Relaxed structures: Hg6ZnS7

Hydrostatic pressure was applied to Hg6ZnS7. The atoms and the lattice relaxed at each pressure.

Hg6ZnS7 (I-4m2), at 0.5 GPa, relaxed in LDA (VASP):
{"group": "I-4m2", "cell": {"a": 4.046, "c": 40.536}, "sites": [["Hg", "4e", 0, 0, 0.1395], ["Hg", "4e", 0, 0, 0.2868], ["Hg", "4e", 0, 0, 0.4343], ["S", "2c", 0, 0.5, 0.25], ["S", "4f", 0, 0.5, 0.1026], ["S", "4f", 0, 0.5, 0.5287], ["S", "4f", 0, 0.5, 0.6763], ["Zn", "2a", 0, 0, 0]]}

Hg6ZnS7 (I-4m2), at 1 GPa, relaxed in LDA (VASP):
{"group": "I-4m2", "cell": {"a": 4.036, "c": 40.457}, "sites": [["Hg", "4e", 0, 0, 0.1394], ["Hg", "4e", 0, 0, 0.2869], ["Hg", "4e", 0, 0, 0.4343], ["S", "2c", 0, 0.5, 0.25], ["S", "4f", 0, 0.5, 0.1026], ["S", "4f", 0, 0.5, 0.5287], ["S", "4f", 0, 0.5, 0.6763], ["Zn", "2a", 0, 0, 0]]}

Hg6ZnS7 (I-4m2), at 2 GPa, relaxed in LDA (VASP):
{"group": "I-4m2", "cell": {"a": 4.016, "c": 40.313}, "sites": [["Hg", "4e", 0, 0, 0.1394], ["Hg", "4e", 0, 0, 0.2869], ["Hg", "4e", 0, 0, 0.4343], ["S", "2c", 0, 0.5, 0.25], ["S", "4f", 0, 0.5, 0.1026], ["S", "4f", 0, 0.5, 0.5287], ["S", "4f", 0, 0.5, 0.6763], ["Zn", "2a", 0, 0, 0]]}
